Ga4Ge (R-3m)

This crystal was derived from B4C (R-3m) by replacing C by Ge, then replacing B by Ga.

How was it computed?
LDA: plane-wave DFT (VASP), gave the structure
HSE06: hybrid DFT (VASP), at the LDA geometry
MACE-MPA-0: machine-learned potential, relaxed for itself

Computing times, on virtual CPUs of a shared server
Method | k-points | One run
LDA (VASP) | 4×4×4 | not given
r2SCAN (GPAW) | 4×4×4 | 4.2 min on 2 CPUs
HSE06 (VASP) | 2×2×2 | not given
MACE-MPA-0 | n/a | under 1 s on 1 CPU
One run is the wall time to compute the 15-atom cell from scratch, at fixed geometry with those k-points, plus any analysis of its bands, orbitals and charges, which differs between methods.

A machine-learned potential finds that this structure, once disturbed, distorts and gains at least 53 meV per atom.

What does the calculation predict?
Property | Method and value
Band gap (eV) | LDA gives 0.10, HSE06 gives 0.49
Formation energy (eV/atom) | LDA gives 0.132, MACE-MPA-0 gives 0.125
Volume per atom (Å³) | LDA gives 22.23, MACE-MPA-0 gives 24.60

Local-orbital vdW-DF2 in the program SIESTA disagrees on the volume per atom, giving 28.80 Å³.

What is known of its stability?
At 0 K, MACE-MPA-0 finds it unstable, with imaginary vibration at the zone centre (down to 57i cm⁻¹). In LDA it is unstable against its elements.

Where are the atoms?
The crystal is trigonal (R-3m). Its primitive cell in POSCAR format:
Ga4Ge
1.0
4.1148 2.3757 5.6864
-4.1148 2.3757 5.6864
0 -4.7513 5.6864
Ga Ge
12 3
Direct
0.3004 0.8087 0.8087
0.8087 0.8087 0.3004
0.8087 0.3004 0.8087
0.6996 0.1913 0.1913
0.1913 0.1913 0.6996
0.1913 0.6996 0.1913
0.6701 0.9861 0.9861
0.9861 0.9861 0.6701
0.9861 0.6701 0.9861
0.3299 0.0139 0.0139
0.0139 0.0139 0.3299
0.0139 0.3299 0.0139
0.6395 0.6395 0.6395
0.3605 0.3605 0.3605
0.5 0.5 0.5